Relaxed structures: Ru4GeSi3

In Ru4GeSi3, one Ge atom in 4 was replaced by As or In. All runs used one cell of 32 atoms, in which the atoms and the lattice relaxed.

As substituting for Ge in Ru4GeSi3 (R3), 1 in 4, relaxed in r2SCAN (VASP):
{"group": "R3", "cell": {"a": 13.4, "c": 8.284}, "sites": [["As", "3a", 0, 0, 0.3356], ["Ge", "9b", 0.1663, 0.3335, 0.6725], ["Ru", "3a", 0, 0, 0.6246], ["Ru", "9b", 0.0416, 0.2082, 0.4557], ["Ru", "9b", 0.0434, 0.708, 0.4549], ["Ru", "9b", 0.1248, 0.0001, 0.1239], ["Ru", "9b", 0.1657, 0.4596, 0.4567], ["Ru", "9b", 0.1664, 0.8322, 0.9653], ["Si", "9b", 0.0256, 0.8883, 0.8876], ["Si", "9b", 0.0258, 0.389, 0.888], ["Si", "9b", 0.0314, 0.8056, 0.2191], ["Si", "9b", 0.1914, 0.7239, 0.2228]]}

As substituting for Ge in Ru4GeSi3 (R3), 1 in 4, relaxed in PBEsol (VASP):
{"group": "R3", "cell": {"a": 13.34, "c": 8.245}, "sites": [["As", "3a", 0, 0, 0.3368], ["Ge", "9b", 0.1663, 0.3335, 0.6731], ["Ru", "3a", 0, 0, 0.6274], ["Ru", "9b", 0.0425, 0.2073, 0.4549], ["Ru", "9b", 0.0438, 0.7073, 0.4546], ["Ru", "9b", 0.1253, 0.0013, 0.1232], ["Ru", "9b", 0.1643, 0.4587, 0.456], ["Ru", "9b", 0.1667, 0.8324, 0.967], ["Si", "9b", 0.025, 0.8879, 0.8872], ["Si", "9b", 0.0251, 0.3887, 0.8876], ["Si", "9b", 0.0313, 0.8063, 0.2193], ["Si", "9b", 0.1909, 0.7232, 0.2224]]}

In substituting for Ge in Ru4GeSi3 (R3), 1 in 4, relaxed in r2SCAN (VASP):
{"group": "R3", "cell": {"a": 13.391, "c": 8.392}, "sites": [["Ge", "9b", 0.166, 0.8327, 0.6724], ["In", "3a", 0, 0, 0.3453], ["Ru", "3a", 0, 0, 0.6502], ["Ru", "9b", 0.0007, 0.6257, 0.1219], ["Ru", "9b", 0.0411, 0.2092, 0.4587], ["Ru", "9b", 0.1297, 0.0011, 0.114], ["Ru", "9b", 0.164, 0.4558, 0.4558], ["Ru", "9b", 0.1658, 0.8321, 0.9605], ["Si", "9b", 0.0253, 0.8897, 0.8861], ["Si", "9b", 0.0266, 0.3897, 0.8889], ["Si", "9b", 0.0317, 0.8093, 0.2194], ["Si", "9b", 0.1932, 0.7228, 0.2239]]}

In substituting for Ge in Ru4GeSi3 (R3), 1 in 4, relaxed in PBEsol (VASP):
{"group": "R3", "cell": {"a": 13.334, "c": 8.349}, "sites": [["Ge", "9b", 0.0001, 0.5007, 0.3399], ["In", "3a", 0, 0, 0.3451], ["Ru", "3a", 0, 0, 0.6508], ["Ru", "9b", 0.0417, 0.7078, 0.4547], ["Ru", "9b", 0.042, 0.2088, 0.458], ["Ru", "9b", 0.1304, 0.0025, 0.1136], ["Ru", "9b", 0.1628, 0.4552, 0.4552], ["Ru", "9b", 0.1657, 0.832, 0.9627], ["Si", "9b", 0.0246, 0.8888, 0.8862], ["Si", "9b", 0.0259, 0.3889, 0.8887], ["Si", "9b", 0.0318, 0.8099, 0.2191], ["Si", "9b", 0.1926, 0.7224, 0.2232]]}
